Relaxed structures: Nb2PtAu

In Nb2PtAu, every Nb atom was replaced by Ti, Mo or Hf. Each began in the structure of Nb2PtAu, and the atoms and the lattice relaxed within its symmetry.

Nb2PtAu (Cmmm), relaxed in PBEsol (our DFT code):
{"group": "Cmmm", "cell": {"a": 5.596, "b": 8.319, "c": 2.809}, "sites": [["Au", "2d", 0, 0, 0.5], ["Nb", "4e", 0.25, 0.25, 0], ["Pt", "2c", 0, 0.5, 0.5]]}

Nb2PtAu (Cmmm), relaxed in OFR2 (VASP):
{"group": "Cmmm", "cell": {"a": 5.612, "b": 8.317, "c": 2.815}, "sites": [["Au", "2d", 0, 0, 0.5], ["Nb", "4e", 0.25, 0.25, 0], ["Pt", "2c", 0, 0.5, 0.5]]}

Ti2PtAu (Cmmm), relaxed in PBEsol (our DFT code):
{"group": "Cmmm", "cell": {"a": 5.524, "b": 7.956, "c": 2.82}, "sites": [["Au", "2d", 0, 0, 0.5], ["Pt", "2c", 0, 0.5, 0.5], ["Ti", "4e", 0.25, 0.25, 0]]}

Ti2PtAu (Cmmm), relaxed in OFR2 (VASP):
{"group": "Cmmm", "cell": {"a": 5.535, "b": 7.947, "c": 2.839}, "sites": [["Au", "2d", 0, 0, 0.5], ["Pt", "2c", 0, 0.5, 0.5], ["Ti", "4e", 0.25, 0.25, 0]]}

Mo2PtAu (Cmmm), relaxed in PBEsol (our DFT code):
{"group": "Cmmm", "cell": {"a": 5.422, "b": 8.34, "c": 2.717}, "sites": [["Au", "2d", 0, 0, 0.5], ["Mo", "4e", 0.25, 0.25, 0], ["Pt", "2c", 0, 0.5, 0.5]]}

Mo2PtAu (Cmmm), relaxed in OFR2 (VASP):
{"group": "Cmmm", "cell": {"a": 5.427, "b": 8.372, "c": 2.72}, "sites": [["Au", "2d", 0, 0, 0.5], ["Mo", "4e", 0.25, 0.25, 0], ["Pt", "2c", 0, 0.5, 0.5]]}

Hf2PtAu (started in Cmmm), unstable to distortion according to a learned potential, relaxed in PBEsol (our DFT code) (doubtful: it relaxed to a cell whose proportions differ from the given one's by over 8%):
{"group": "P4/mmm", "cell": {"a": 4.682, "c": 3.357}, "sites": [["Au", "1b", 0, 0, 0.5], ["Hf", "2f", 0, 0.5, 0], ["Pt", "1d", 0.5, 0.5, 0.5]]}

Hf2PtAu (Cmmm), unstable to distortion according to a learned potential, relaxed in OFR2 (VASP):
{"group": "Cmmm", "cell": {"a": 6.611, "b": 6.612, "c": 3.356}, "sites": [["Au", "2d", 0, 0, 0.5], ["Hf", "4e", 0.25, 0.25, 0], ["Pt", "2c", 0, 0.5, 0.5]]}

Mo2PtAu (Cmmm), held on the lattice of Nb2PtAu, relaxed in r2SCAN (our DFT code):
{"group": "Cmmm", "cell": {"a": 5.647, "b": 8.357, "c": 2.832}, "sites": [["Au", "2d", 0, 0, 0.5], ["Mo", "4e", 0.25, 0.25, 0], ["Pt", "2c", 0, 0.5, 0.5]]}

Mo2PtAu (Cmmm), held on the lattice of Nb2PtAu, relaxed in PBEsol (our DFT code):
{"group": "Cmmm", "cell": {"a": 5.596, "b": 8.319, "c": 2.809}, "sites": [["Au", "2d", 0, 0, 0.5], ["Mo", "4e", 0.25, 0.25, 0], ["Pt", "2c", 0, 0.5, 0.5]]}

Mo2PtAu (Cmmm), held on the lattice of Nb2PtAu, relaxed in OFR2 (VASP):
{"group": "Cmmm", "cell": {"a": 5.612, "b": 8.317, "c": 2.815}, "sites": [["Au", "2d", 0, 0, 0.5], ["Mo", "4e", 0.25, 0.25, 0], ["Pt", "2c", 0, 0.5, 0.5]]}
